Relaxed structures: Ba2TiZrO6

A uniaxial stress strained Ba2TiZrO6 along [100]. Positive strain is tensile. Indices refer to the conventional cell of the ordered crystal (P4/mmm). On the cubic axes of the simpler crystal in which Ti and Zr aren't told apart, [100] is of the type <110>. The atoms and the rest of the lattice relaxed, so that the only stress is the imposed one.

Ba2TiZrO6 (P4/mmm), -2% uniaxial strain along [100], relaxed in r2SCAN (our DFT code):
{"group": "Pmmm", "cell": {"a": 4.145, "b": 5.665, "c": 5.81}, "sites": [["Ba", "1d", 0.5, 0, 0.5], ["Ba", "1f", 0.5, 0.5, 0], ["O", "1b", 0.5, 0, 0], ["O", "1h", 0.5, 0.5, 0.5], ["O", "4u", 0, 0.2421, 0.2415], ["Ti", "1a", 0, 0, 0], ["Zr", "1g", 0, 0.5, 0.5]]}

Ba2TiZrO6 (P4/mmm), -2% uniaxial strain along [100], relaxed in PBEsol (VASP):
{"group": "Pmmm", "cell": {"a": 4.121, "b": 5.635, "c": 5.783}, "sites": [["Ba", "1d", 0.5, 0, 0.5], ["Ba", "1f", 0.5, 0.5, 0], ["O", "1b", 0.5, 0, 0], ["O", "1h", 0.5, 0.5, 0.5], ["O", "4u", 0, 0.2423, 0.2416], ["Ti", "1a", 0, 0, 0], ["Zr", "1g", 0, 0.5, 0.5]]}

Ba2TiZrO6 (P4/mmm), -1% uniaxial strain along [100], relaxed in r2SCAN (our DFT code):
{"group": "Pmmm", "cell": {"a": 4.134, "b": 5.723, "c": 5.795}, "sites": [["Ba", "1d", 0.5, 0, 0.5], ["Ba", "1f", 0.5, 0.5, 0], ["O", "1b", 0.5, 0, 0], ["O", "1h", 0.5, 0.5, 0.5], ["O", "4u", 0, 0.242, 0.2417], ["Ti", "1a", 0, 0, 0], ["Zr", "1g", 0, 0.5, 0.5]]}

Ba2TiZrO6 (P4/mmm), -1% uniaxial strain along [100], relaxed in PBEsol (VASP):
{"group": "Pmmm", "cell": {"a": 4.111, "b": 5.692, "c": 5.766}, "sites": [["Ba", "1d", 0.5, 0, 0.5], ["Ba", "1f", 0.5, 0.5, 0], ["O", "1b", 0.5, 0, 0], ["O", "1h", 0.5, 0.5, 0.5], ["O", "4u", 0, 0.2422, 0.2418], ["Ti", "1a", 0, 0, 0], ["Zr", "1g", 0, 0.5, 0.5]]}

Ba2TiZrO6 (P4/mmm), +1% uniaxial strain along [100], relaxed in r2SCAN (our DFT code):
{"group": "Pmmm", "cell": {"a": 4.115, "b": 5.767, "c": 5.838}, "sites": [["Ba", "1d", 0.5, 0, 0.5], ["Ba", "1f", 0.5, 0.5, 0], ["O", "1b", 0.5, 0, 0], ["O", "1h", 0.5, 0.5, 0.5], ["O", "4u", 0, 0.2579, 0.2582], ["Ti", "1g", 0, 0.5, 0.5], ["Zr", "1a", 0, 0, 0]]}

Ba2TiZrO6 (P4/mmm), +1% uniaxial strain along [100], relaxed in PBEsol (VASP):
{"group": "Pmmm", "cell": {"a": 4.093, "b": 5.734, "c": 5.807}, "sites": [["Ba", "1d", 0.5, 0, 0.5], ["Ba", "1f", 0.5, 0.5, 0], ["O", "1b", 0.5, 0, 0], ["O", "1h", 0.5, 0.5, 0.5], ["O", "4u", 0, 0.2578, 0.2581], ["Ti", "1g", 0, 0.5, 0.5], ["Zr", "1a", 0, 0, 0]]}

Ba2TiZrO6 (P4/mmm), +2% uniaxial strain along [100], relaxed in r2SCAN (our DFT code):
{"group": "Pmmm", "cell": {"a": 4.105, "b": 5.755, "c": 5.896}, "sites": [["Ba", "1d", 0.5, 0, 0.5], ["Ba", "1f", 0.5, 0.5, 0], ["O", "1b", 0.5, 0, 0], ["O", "1h", 0.5, 0.5, 0.5], ["O", "4u", 0, 0.2577, 0.2583], ["Ti", "1g", 0, 0.5, 0.5], ["Zr", "1a", 0, 0, 0]]}

Ba2TiZrO6 (P4/mmm), +2% uniaxial strain along [100], relaxed in PBEsol (VASP):
{"group": "Pmmm", "cell": {"a": 4.085, "b": 5.719, "c": 5.865}, "sites": [["Ba", "1d", 0.5, 0, 0.5], ["Ba", "1f", 0.5, 0.5, 0], ["O", "1b", 0.5, 0, 0], ["O", "1h", 0.5, 0.5, 0.5], ["O", "4u", 0, 0.2576, 0.2582], ["Ti", "1g", 0, 0.5, 0.5], ["Zr", "1a", 0, 0, 0]]}

Ba2TiZrO6 (P4/mmm), +2% uniaxial strain along [100], other dimensions held, relaxed in r2SCAN (our DFT code):
{"group": "Pmmm", "cell": {"a": 4.125, "b": 5.781, "c": 5.896}, "sites": [["Ba", "1d", 0.5, 0, 0.5], ["Ba", "1f", 0.5, 0.5, 0], ["O", "1b", 0.5, 0, 0], ["O", "1h", 0.5, 0.5, 0.5], ["O", "4u", 0, 0.2578, 0.2582], ["Ti", "1g", 0, 0.5, 0.5], ["Zr", "1a", 0, 0, 0]]}

Ba2TiZrO6 (P4/mmm), +2% uniaxial strain along [100], other dimensions held, relaxed in PBEsol (VASP):
{"group": "Pmmm", "cell": {"a": 4.102, "b": 5.75, "c": 5.865}, "sites": [["Ba", "1d", 0.5, 0, 0.5], ["Ba", "1f", 0.5, 0.5, 0], ["O", "1b", 0.5, 0, 0], ["O", "1h", 0.5, 0.5, 0.5], ["O", "4u", 0, 0.2576, 0.2581], ["Ti", "1g", 0, 0.5, 0.5], ["Zr", "1a", 0, 0, 0]]}
